Relaxed structures: InAlN2

In InAlN2, one Al atom in 9 was replaced by Mg or Cd. All runs used one cell of 36 atoms, in which the atoms and the lattice relaxed.

Mg substituting for Al in InAlN2 (P3m1), 1 in 9, relaxed in r2SCAN (VASP):
{"group": "R3m", "cell": {"a": 9.957, "c": 16.428}, "sites": [["Al", "3a", 0, 0, 0.1659], ["Al", "3a", 0, 0, 0.8317], ["Al", "18c", 0.0006, 0.3307, 0.166], ["In", "9b", 0.2212, 0.4423, 0.3315], ["In", "9b", 0.2217, 0.4433, 0.9968], ["In", "9b", 0.2222, 0.4443, 0.6645], ["Mg", "3a", 0, 0, 0.5003], ["N", "3a", 0, 0, 0.0514], ["N", "3a", 0, 0, 0.377], ["N", "3a", 0, 0, 0.7173], ["N", "9b", 0.2129, 0.4258, 0.2014], ["N", "9b", 0.2218, 0.4436, 0.8642], ["N", "9b", 0.2221, 0.1111, 0.8649], ["N", "18c", 0.0003, 0.3327, 0.0519]]}

Mg substituting for Al in InAlN2 (P3m1), 1 in 9, relaxed in PBEsol (VASP):
{"group": "R3m", "cell": {"a": 9.95, "c": 16.407}, "sites": [["Al", "3a", 0, 0, 0.1653], ["Al", "3a", 0, 0, 0.4996], ["Al", "18c", 0.0005, 0.3308, 0.4996], ["In", "9b", 0.2212, 0.4423, 0.6647], ["In", "9b", 0.2217, 0.4434, 0.33], ["In", "9b", 0.2222, 0.4443, 0.9977], ["Mg", "3a", 0, 0, 0.8338], ["N", "3a", 0, 0, 0.0503], ["N", "3a", 0, 0, 0.3845], ["N", "3a", 0, 0, 0.7102], ["N", "9b", 0.2131, 0.4262, 0.5348], ["N", "9b", 0.2218, 0.4436, 0.1976], ["N", "9b", 0.2222, 0.1111, 0.1983], ["N", "18c", 0.0003, 0.3328, 0.3849]]}

Cd substituting for Al in InAlN2 (P3m1), 1 in 9, relaxed in r2SCAN (VASP):
{"group": "R3m", "cell": {"a": 10.006, "c": 16.465}, "sites": [["Al", "3a", 0, 0, 0.1658], ["Al", "3a", 0, 0, 0.8319], ["Al", "18c", 0.0047, 0.3369, 0.8325], ["Cd", "3a", 0, 0, 0.5016], ["In", "9b", 0.2202, 0.4404, 0.9953], ["In", "9b", 0.2205, 0.441, 0.3334], ["In", "9b", 0.2222, 0.4443, 0.6649], ["N", "3a", 0, 0, 0.0512], ["N", "3a", 0, 0, 0.3682], ["N", "3a", 0, 0, 0.7172], ["N", "9b", 0.2058, 0.4116, 0.2043], ["N", "9b", 0.2215, 0.4429, 0.8632], ["N", "9b", 0.2222, 0.1111, 0.8648], ["N", "18c", 0.0008, 0.3352, 0.7186]]}

Cd substituting for Al in InAlN2 (P3m1), 1 in 9, relaxed in PBEsol (VASP):
{"group": "R3m", "cell": {"a": 9.994, "c": 16.439}, "sites": [["Al", "3a", 0, 0, 0.1662], ["Al", "3a", 0, 0, 0.8322], ["Al", "18c", 0.0042, 0.3363, 0.8327], ["Cd", "3a", 0, 0, 0.5017], ["In", "9b", 0.2203, 0.4405, 0.9953], ["In", "9b", 0.2207, 0.4413, 0.3331], ["In", "9b", 0.2222, 0.4444, 0.6648], ["N", "3a", 0, 0, 0.051], ["N", "3a", 0, 0, 0.3689], ["N", "3a", 0, 0, 0.717], ["N", "9b", 0.2064, 0.4129, 0.2042], ["N", "9b", 0.2215, 0.4429, 0.8634], ["N", "9b", 0.2221, 0.1111, 0.865], ["N", "18c", 0.0007, 0.335, 0.7183]]}
